Relaxed structures: Cd2Zn3Se2Te3

In Cd2Zn3Se2Te3, every Cd atom was replaced by Mg or Hg. Each began in the structure of Cd2Zn3Se2Te3, and the atoms and the lattice relaxed within its symmetry.

Cd2Zn3Se2Te3 (R3m), relaxed in r2SCAN (our DFT code):
{"group": "R3m", "cell": {"a": 4.32, "c": 53.223}, "sites": [["Cd", "3a", 0, 0, 0.3035], ["Cd", "3a", 0, 0, 0.8946], ["Se", "3a", 0, 0, 0.5441], ["Se", "3a", 0, 0, 0.7525], ["Te", "3a", 0, 0, 0.1483], ["Te", "3a", 0, 0, 0.3563], ["Te", "3a", 0, 0, 0.9475], ["Zn", "3a", 0, 0, 0.0986], ["Zn", "3a", 0, 0, 0.4982], ["Zn", "3a", 0, 0, 0.7064]]}

Cd2Zn3Se2Te3 (R3m), relaxed in PBEsol (our DFT code):
{"group": "R3m", "cell": {"a": 4.286, "c": 52.761}, "sites": [["Cd", "3a", 0, 0, 0.3035], ["Cd", "3a", 0, 0, 0.8947], ["Se", "3a", 0, 0, 0.5443], ["Se", "3a", 0, 0, 0.7525], ["Te", "3a", 0, 0, 0.1483], ["Te", "3a", 0, 0, 0.3561], ["Te", "3a", 0, 0, 0.9476], ["Zn", "3a", 0, 0, 0.0985], ["Zn", "3a", 0, 0, 0.4982], ["Zn", "3a", 0, 0, 0.7062]]}

Cd2Zn3Se2Te3 (R3m), relaxed in PBEsol+U (VASP):
{"group": "R3m", "cell": {"a": 4.277, "c": 52.65}, "sites": [["Cd", "3a", 0, 0, 0.1054], ["Cd", "3a", 0, 0, 0.6963], ["Se", "3a", 0, 0, 0.2474], ["Se", "3a", 0, 0, 0.4561], ["Te", "3a", 0, 0, 0.0524], ["Te", "3a", 0, 0, 0.6435], ["Te", "3a", 0, 0, 0.8518], ["Zn", "3a", 0, 0, 0.2935], ["Zn", "3a", 0, 0, 0.502], ["Zn", "3a", 0, 0, 0.9015]]}

Cd2Zn3Se2Te3 (R3m), relaxed in r2SCAN+D4 (our DFT code):
{"group": "R3m", "cell": {"a": 4.301, "c": 53.029}, "sites": [["Cd", "3a", 0, 0, 0.3036], ["Cd", "3a", 0, 0, 0.8946], ["Se", "3a", 0, 0, 0.5441], ["Se", "3a", 0, 0, 0.7525], ["Te", "3a", 0, 0, 0.1482], ["Te", "3a", 0, 0, 0.3563], ["Te", "3a", 0, 0, 0.9475], ["Zn", "3a", 0, 0, 0.0986], ["Zn", "3a", 0, 0, 0.4981], ["Zn", "3a", 0, 0, 0.7064]]}

Cd2Zn3Se2Te3 (R3m), relaxed in HSE06 (our DFT code):
{"group": "R3m", "cell": {"a": 4.337, "c": 53.386}, "sites": [["Cd", "3a", 0, 0, 0.1052], ["Cd", "3a", 0, 0, 0.6968], ["Se", "3a", 0, 0, 0.2476], ["Se", "3a", 0, 0, 0.4555], ["Te", "3a", 0, 0, 0.0524], ["Te", "3a", 0, 0, 0.6441], ["Te", "3a", 0, 0, 0.8516], ["Zn", "3a", 0, 0, 0.2939], ["Zn", "3a", 0, 0, 0.5016], ["Zn", "3a", 0, 0, 0.9014]]}

Cd2Zn3Se2Te3 (R3m), relaxed in LDA (CP2K):
{"group": "R3m", "cell": {"a": 4.256, "c": 52.416}, "sites": [["Cd", "3a", 0, 0, 0.3036], ["Cd", "3a", 0, 0, 0.8947], ["Se", "3a", 0, 0, 0.5442], ["Se", "3a", 0, 0, 0.7525], ["Te", "3a", 0, 0, 0.1483], ["Te", "3a", 0, 0, 0.3563], ["Te", "3a", 0, 0, 0.9476], ["Zn", "3a", 0, 0, 0.0985], ["Zn", "3a", 0, 0, 0.4981], ["Zn", "3a", 0, 0, 0.7063]]}

Mg2Zn3Se2Te3 (R3m), relaxed in r2SCAN (our DFT code) (doubtful: two programs disagree under PBEsol):
{"group": "R3m", "cell": {"a": 4.283, "c": 52.765}, "sites": [["Mg", "3a", 0, 0, 0.1057], ["Mg", "3a", 0, 0, 0.698], ["Se", "3a", 0, 0, 0.2476], ["Se", "3a", 0, 0, 0.4539], ["Te", "3a", 0, 0, 0.0528], ["Te", "3a", 0, 0, 0.645], ["Te", "3a", 0, 0, 0.8511], ["Zn", "3a", 0, 0, 0.2942], ["Zn", "3a", 0, 0, 0.5005], ["Zn", "3a", 0, 0, 0.9013]]}

Mg2Zn3Se2Te3 (R3m), relaxed in PBEsol (our DFT code) (doubtful: two programs disagree under PBEsol):
{"group": "R3m", "cell": {"a": 4.255, "c": 52.541}, "sites": [["Mg", "3a", 0, 0, 0.1058], ["Mg", "3a", 0, 0, 0.6977], ["Se", "3a", 0, 0, 0.2475], ["Se", "3a", 0, 0, 0.4543], ["Te", "3a", 0, 0, 0.0529], ["Te", "3a", 0, 0, 0.6446], ["Te", "3a", 0, 0, 0.8512], ["Zn", "3a", 0, 0, 0.2939], ["Zn", "3a", 0, 0, 0.5008], ["Zn", "3a", 0, 0, 0.9013]]}

Mg2Zn3Se2Te3 (R3m), relaxed in r2SCAN+D4 (our DFT code):
{"group": "R3m", "cell": {"a": 4.265, "c": 52.57}, "sites": [["Mg", "3a", 0, 0, 0.1057], ["Mg", "3a", 0, 0, 0.6979], ["Se", "3a", 0, 0, 0.2476], ["Se", "3a", 0, 0, 0.4539], ["Te", "3a", 0, 0, 0.0528], ["Te", "3a", 0, 0, 0.6449], ["Te", "3a", 0, 0, 0.8511], ["Zn", "3a", 0, 0, 0.2941], ["Zn", "3a", 0, 0, 0.5005], ["Zn", "3a", 0, 0, 0.9013]]}

Mg2Zn3Se2Te3 (R3m), relaxed in HSE06 (our DFT code):
{"group": "R3m", "cell": {"a": 4.296, "c": 52.939}, "sites": [["Mg", "3a", 0, 0, 0.3018], ["Mg", "3a", 0, 0, 0.8945], ["Se", "3a", 0, 0, 0.5464], ["Se", "3a", 0, 0, 0.7522], ["Te", "3a", 0, 0, 0.149], ["Te", "3a", 0, 0, 0.3547], ["Te", "3a", 0, 0, 0.9473], ["Zn", "3a", 0, 0, 0.0987], ["Zn", "3a", 0, 0, 0.4997], ["Zn", "3a", 0, 0, 0.7056]]}

Mg2Zn3Se2Te3 (R3m), relaxed in LDA (CP2K):
{"group": "R3m", "cell": {"a": 4.231, "c": 52.235}, "sites": [["Mg", "3a", 0, 0, 0.1058], ["Mg", "3a", 0, 0, 0.6973], ["Se", "3a", 0, 0, 0.2475], ["Se", "3a", 0, 0, 0.4546], ["Te", "3a", 0, 0, 0.0527], ["Te", "3a", 0, 0, 0.6443], ["Te", "3a", 0, 0, 0.8514], ["Zn", "3a", 0, 0, 0.2939], ["Zn", "3a", 0, 0, 0.5011], ["Zn", "3a", 0, 0, 0.9014]]}

Hg2Zn3Se2Te3 (R3m), relaxed in PBEsol (our DFT code) (doubtful: two programs disagree under PBEsol):
{"group": "R3m", "cell": {"a": 4.299, "c": 52.819}, "sites": [["Hg", "3a", 0, 0, 0.3041], ["Hg", "3a", 0, 0, 0.8948], ["Se", "3a", 0, 0, 0.5438], ["Se", "3a", 0, 0, 0.7525], ["Te", "3a", 0, 0, 0.1482], ["Te", "3a", 0, 0, 0.3564], ["Te", "3a", 0, 0, 0.9476], ["Zn", "3a", 0, 0, 0.0985], ["Zn", "3a", 0, 0, 0.4978], ["Zn", "3a", 0, 0, 0.7063]]}

Hg2Zn3Se2Te3 (R3m), relaxed in PBEsol+U (VASP):
{"group": "R3m", "cell": {"a": 4.292, "c": 52.704}, "sites": [["Hg", "3a", 0, 0, 0.1053], ["Hg", "3a", 0, 0, 0.6957], ["Se", "3a", 0, 0, 0.2474], ["Se", "3a", 0, 0, 0.4566], ["Te", "3a", 0, 0, 0.0524], ["Te", "3a", 0, 0, 0.6432], ["Te", "3a", 0, 0, 0.852], ["Zn", "3a", 0, 0, 0.2935], ["Zn", "3a", 0, 0, 0.5024], ["Zn", "3a", 0, 0, 0.9016]]}

Hg2Zn3Se2Te3 (R3m), relaxed in r2SCAN+D4 (our DFT code):
{"group": "R3m", "cell": {"a": 4.311, "c": 53.081}, "sites": [["Hg", "3a", 0, 0, 0.105], ["Hg", "3a", 0, 0, 0.6958], ["Se", "3a", 0, 0, 0.2476], ["Se", "3a", 0, 0, 0.4564], ["Te", "3a", 0, 0, 0.0524], ["Te", "3a", 0, 0, 0.6435], ["Te", "3a", 0, 0, 0.8519], ["Zn", "3a", 0, 0, 0.2936], ["Zn", "3a", 0, 0, 0.5022], ["Zn", "3a", 0, 0, 0.9015]]}

Hg2Zn3Se2Te3 (R3m), relaxed in HSE06 (our DFT code):
{"group": "R3m", "cell": {"a": 4.347, "c": 53.296}, "sites": [["Hg", "3a", 0, 0, 0.1047], ["Hg", "3a", 0, 0, 0.6965], ["Se", "3a", 0, 0, 0.2478], ["Se", "3a", 0, 0, 0.4557], ["Te", "3a", 0, 0, 0.0521], ["Te", "3a", 0, 0, 0.6442], ["Te", "3a", 0, 0, 0.8517], ["Zn", "3a", 0, 0, 0.2941], ["Zn", "3a", 0, 0, 0.5018], ["Zn", "3a", 0, 0, 0.9014]]}

Hg2Zn3Se2Te3 (R3m), relaxed in LDA (CP2K):
{"group": "R3m", "cell": {"a": 4.268, "c": 52.493}, "sites": [["Hg", "3a", 0, 0, 0.1054], ["Hg", "3a", 0, 0, 0.6958], ["Se", "3a", 0, 0, 0.2474], ["Se", "3a", 0, 0, 0.4563], ["Te", "3a", 0, 0, 0.0525], ["Te", "3a", 0, 0, 0.6434], ["Te", "3a", 0, 0, 0.8519], ["Zn", "3a", 0, 0, 0.2936], ["Zn", "3a", 0, 0, 0.5022], ["Zn", "3a", 0, 0, 0.9016]]}

Hg2Zn3Se2Te3 (R3m), held on the lattice of Cd2Zn3Se2Te3, relaxed in r2SCAN (our DFT code):
{"group": "R3m", "cell": {"a": 4.32, "c": 53.226}, "sites": [["Hg", "3a", 0, 0, 0.3042], ["Hg", "3a", 0, 0, 0.895], ["Se", "3a", 0, 0, 0.5436], ["Se", "3a", 0, 0, 0.7524], ["Te", "3a", 0, 0, 0.1481], ["Te", "3a", 0, 0, 0.3565], ["Te", "3a", 0, 0, 0.9476], ["Zn", "3a", 0, 0, 0.0986], ["Zn", "3a", 0, 0, 0.4978], ["Zn", "3a", 0, 0, 0.7064]]}

Hg2Zn3Se2Te3 (R3m), held on the lattice of Cd2Zn3Se2Te3, relaxed in PBEsol (our DFT code):
{"group": "R3m", "cell": {"a": 4.286, "c": 52.761}, "sites": [["Hg", "3a", 0, 0, 0.1051], ["Hg", "3a", 0, 0, 0.6959], ["Se", "3a", 0, 0, 0.2475], ["Se", "3a", 0, 0, 0.4562], ["Te", "3a", 0, 0, 0.0524], ["Te", "3a", 0, 0, 0.6436], ["Te", "3a", 0, 0, 0.8519], ["Zn", "3a", 0, 0, 0.2937], ["Zn", "3a", 0, 0, 0.5022], ["Zn", "3a", 0, 0, 0.9016]]}

Hg2Zn3Se2Te3 (R3m), held on the lattice of Cd2Zn3Se2Te3, relaxed in r2SCAN+D4 (our DFT code):
{"group": "R3m", "cell": {"a": 4.301, "c": 53.03}, "sites": [["Hg", "3a", 0, 0, 0.105], ["Hg", "3a", 0, 0, 0.6957], ["Se", "3a", 0, 0, 0.2476], ["Se", "3a", 0, 0, 0.4565], ["Te", "3a", 0, 0, 0.0524], ["Te", "3a", 0, 0, 0.6435], ["Te", "3a", 0, 0, 0.852], ["Zn", "3a", 0, 0, 0.2936], ["Zn", "3a", 0, 0, 0.5022], ["Zn", "3a", 0, 0, 0.9015]]}

Hg2Zn3Se2Te3 (R3m), held on the lattice of Cd2Zn3Se2Te3, relaxed in HSE06 (our DFT code):
{"group": "R3m", "cell": {"a": 4.337, "c": 53.386}, "sites": [["Hg", "3a", 0, 0, 0.1046], ["Hg", "3a", 0, 0, 0.6964], ["Se", "3a", 0, 0, 0.2478], ["Se", "3a", 0, 0, 0.4557], ["Te", "3a", 0, 0, 0.0522], ["Te", "3a", 0, 0, 0.6442], ["Te", "3a", 0, 0, 0.8518], ["Zn", "3a", 0, 0, 0.2941], ["Zn", "3a", 0, 0, 0.5018], ["Zn", "3a", 0, 0, 0.9014]]}

Hg2Zn3Se2Te3 (R3m), held on the lattice of Cd2Zn3Se2Te3, relaxed in LDA (CP2K):
{"group": "R3m", "cell": {"a": 4.256, "c": 52.417}, "sites": [["Hg", "3a", 0, 0, 0.3042], ["Hg", "3a", 0, 0, 0.8946], ["Se", "3a", 0, 0, 0.5437], ["Se", "3a", 0, 0, 0.7526], ["Te", "3a", 0, 0, 0.1481], ["Te", "3a", 0, 0, 0.3566], ["Te", "3a", 0, 0, 0.9475], ["Zn", "3a", 0, 0, 0.0984], ["Zn", "3a", 0, 0, 0.4977], ["Zn", "3a", 0, 0, 0.7065]]}
